Relaxed structures: Cs2Sr2PAs

Biaxial strain was applied to Cs2Sr2PAs in the (001) plane. Positive strain is tensile. The atoms and the rest of the lattice relaxed, so that the only stress is the imposed one.

Cs2Sr2PAs (P4mm), relaxed in HSE06 (VASP):
{"group": "P4mm", "cell": {"a": 5.432, "c": 8.211}, "sites": [["As", "1a", 0, 0, 0.4374], ["Cs", "1a", 0, 0, 0.0018], ["Cs", "1b", 0.5, 0.5, 0.2404], ["P", "1b", 0.5, 0.5, 0.8011], ["Sr", "2c", 0, 0.5, 0.6268]]}

Cs2Sr2PAs (P4mm), relaxed in PBEsol (VASP):
{"group": "P4mm", "cell": {"a": 5.355, "c": 8.094}, "sites": [["As", "1a", 0, 0, 0.4339], ["Cs", "1a", 0, 0, 0.0006], ["Cs", "1b", 0.5, 0.5, 0.2408], ["P", "1b", 0.5, 0.5, 0.8047], ["Sr", "2c", 0, 0.5, 0.6271]]}

Cs2Sr2PAs (P4mm), relaxed in rMS-RPBEl (VASP):
{"group": "P4mm", "cell": {"a": 5.528, "c": 8.381}, "sites": [["As", "1a", 0, 0, 0.441], ["Cs", "1a", 0, 0, 0.0031], ["Cs", "1b", 0.5, 0.5, 0.2401], ["P", "1b", 0.5, 0.5, 0.7968], ["Sr", "2c", 0, 0.5, 0.6266]]}

Cs2Sr2PAs (P4mm), -0.75% biaxial strain in the (001) plane, relaxed in HSE06 (VASP):
{"group": "P4mm", "cell": {"a": 5.39, "c": 8.261}, "sites": [["As", "1a", 0, 0, 0.4354], ["Cs", "1a", 0, 0, 0.0016], ["Cs", "1b", 0.5, 0.5, 0.2405], ["P", "1b", 0.5, 0.5, 0.8032], ["Sr", "2c", 0, 0.5, 0.6268]]}

Cs2Sr2PAs (P4mm), -0.75% biaxial strain in the (001) plane, relaxed in PBEsol (VASP):
{"group": "P4mm", "cell": {"a": 5.315, "c": 8.142}, "sites": [["As", "1a", 0, 0, 0.4318], ["Cs", "1a", 0, 0, 0.0006], ["Cs", "1b", 0.5, 0.5, 0.2408], ["P", "1b", 0.5, 0.5, 0.8068], ["Sr", "2c", 0, 0.5, 0.6271]]}

Cs2Sr2PAs (P4mm), -0.75% biaxial strain in the (001) plane, relaxed in r2SCAN (VASP):
{"group": "P4mm", "cell": {"a": 5.385, "c": 8.277}, "sites": [["As", "1a", 0, 0, 0.4355], ["Cs", "1a", 0, 0, 0.0016], ["Cs", "1b", 0.5, 0.5, 0.2403], ["P", "1b", 0.5, 0.5, 0.8034], ["Sr", "2c", 0, 0.5, 0.6267]]}

Cs2Sr2PAs (P4mm), -0.75% biaxial strain in the (001) plane, relaxed in rMS-RPBEl (VASP):
{"group": "P4mm", "cell": {"a": 5.488, "c": 8.431}, "sites": [["As", "1a", 0, 0, 0.4391], ["Cs", "1a", 0, 0, 0.0026], ["Cs", "1b", 0.5, 0.5, 0.2406], ["P", "1b", 0.5, 0.5, 0.7988], ["Sr", "2c", 0, 0.5, 0.6266]]}

Cs2Sr2PAs (P4mm), -1.5% biaxial strain in the (001) plane, relaxed in HSE06 (VASP):
{"group": "P4mm", "cell": {"a": 5.349, "c": 8.311}, "sites": [["As", "1a", 0, 0, 0.4335], ["Cs", "1a", 0, 0, 0.0015], ["Cs", "1b", 0.5, 0.5, 0.2406], ["P", "1b", 0.5, 0.5, 0.8051], ["Sr", "2c", 0, 0.5, 0.6268]]}

Cs2Sr2PAs (P4mm), -1.5% biaxial strain in the (001) plane, relaxed in PBEsol (VASP):
{"group": "P4mm", "cell": {"a": 5.275, "c": 8.19}, "sites": [["As", "1a", 0, 0, 0.4299], ["Cs", "1a", 0, 0, 0.0005], ["Cs", "1b", 0.5, 0.5, 0.2408], ["P", "1b", 0.5, 0.5, 0.8089], ["Sr", "2c", 0, 0.5, 0.6271]]}

Cs2Sr2PAs (P4mm), -1.5% biaxial strain in the (001) plane, relaxed in r2SCAN (VASP):
{"group": "P4mm", "cell": {"a": 5.344, "c": 8.327}, "sites": [["As", "1a", 0, 0, 0.4337], ["Cs", "1a", 0, 0, 0.0016], ["Cs", "1b", 0.5, 0.5, 0.2402], ["P", "1b", 0.5, 0.5, 0.8054], ["Sr", "2c", 0, 0.5, 0.6267]]}

Cs2Sr2PAs (P4mm), -1.5% biaxial strain in the (001) plane, relaxed in rMS-RPBEl (VASP):
{"group": "P4mm", "cell": {"a": 5.446, "c": 8.482}, "sites": [["As", "1a", 0, 0, 0.4373], ["Cs", "1a", 0, 0, 0.0021], ["Cs", "1b", 0.5, 0.5, 0.2411], ["P", "1b", 0.5, 0.5, 0.8007], ["Sr", "2c", 0, 0.5, 0.6266]]}

Cs2Sr2PAs (P4mm), -2.25% biaxial strain in the (001) plane, relaxed in HSE06 (VASP):
{"group": "P4mm", "cell": {"a": 5.309, "c": 8.362}, "sites": [["As", "1a", 0, 0, 0.4318], ["Cs", "1a", 0, 0, 0.0013], ["Cs", "1b", 0.5, 0.5, 0.2408], ["P", "1b", 0.5, 0.5, 0.8069], ["Sr", "2c", 0, 0.5, 0.6268]]}

Cs2Sr2PAs (P4mm), -2.25% biaxial strain in the (001) plane, relaxed in PBEsol (VASP):
{"group": "P4mm", "cell": {"a": 5.235, "c": 8.24}, "sites": [["As", "1a", 0, 0, 0.428], ["Cs", "1a", 0, 0, 0.0005], ["Cs", "1b", 0.5, 0.5, 0.2408], ["P", "1b", 0.5, 0.5, 0.8107], ["Sr", "2c", 0, 0.5, 0.6271]]}

Cs2Sr2PAs (P4mm), -2.25% biaxial strain in the (001) plane, relaxed in r2SCAN (VASP):
{"group": "P4mm", "cell": {"a": 5.303, "c": 8.38}, "sites": [["As", "1a", 0, 0, 0.4319], ["Cs", "1a", 0, 0, 0.0015], ["Cs", "1b", 0.5, 0.5, 0.2403], ["P", "1b", 0.5, 0.5, 0.8072], ["Sr", "2c", 0, 0.5, 0.6267]]}

Cs2Sr2PAs (P4mm), -2.25% biaxial strain in the (001) plane, relaxed in rMS-RPBEl (VASP):
{"group": "P4mm", "cell": {"a": 5.405, "c": 8.536}, "sites": [["As", "1a", 0, 0, 0.4355], ["Cs", "1a", 0, 0, 0.0016], ["Cs", "1b", 0.5, 0.5, 0.2417], ["P", "1b", 0.5, 0.5, 0.8023], ["Sr", "2c", 0, 0.5, 0.6266]]}

Cs2Sr2PAs (P4mm), -2.25% biaxial strain in the (001) plane, other dimensions held, relaxed in HSE06 (VASP):
{"group": "P4mm", "cell": {"a": 5.309, "c": 8.211}, "sites": [["As", "1a", 0, 0, 0.4313], ["Cs", "1a", 0, 0, 0.0008], ["Cs", "1b", 0.5, 0.5, 0.2406], ["P", "1b", 0.5, 0.5, 0.8077], ["Sr", "2c", 0, 0.5, 0.6269]]}

Cs2Sr2PAs (P4mm), -2.25% biaxial strain in the (001) plane, other dimensions held, relaxed in PBEsol (VASP):
{"group": "P4mm", "cell": {"a": 5.235, "c": 8.094}, "sites": [["As", "1a", 0, 0, 0.4276], ["Cs", "1a", 0, 0, 0.9997], ["Cs", "1b", 0.5, 0.5, 0.2411], ["P", "1b", 0.5, 0.5, 0.8114], ["Sr", "2c", 0, 0.5, 0.6272]]}

Cs2Sr2PAs (P4mm), -2.25% biaxial strain in the (001) plane, other dimensions held, relaxed in r2SCAN (VASP):
{"group": "P4mm", "cell": {"a": 5.303, "c": 8.228}, "sites": [["As", "1a", 0, 0, 0.4314], ["Cs", "1a", 0, 0, 0.0008], ["Cs", "1b", 0.5, 0.5, 0.2405], ["P", "1b", 0.5, 0.5, 0.8079], ["Sr", "2c", 0, 0.5, 0.6268]]}

Cs2Sr2PAs (P4mm), -2.25% biaxial strain in the (001) plane, other dimensions held, relaxed in rMS-RPBEl (VASP):
{"group": "P4mm", "cell": {"a": 5.405, "c": 8.381}, "sites": [["As", "1a", 0, 0, 0.4351], ["Cs", "1a", 0, 0, 0.002], ["Cs", "1b", 0.5, 0.5, 0.2405], ["P", "1b", 0.5, 0.5, 0.8033], ["Sr", "2c", 0, 0.5, 0.6267]]}
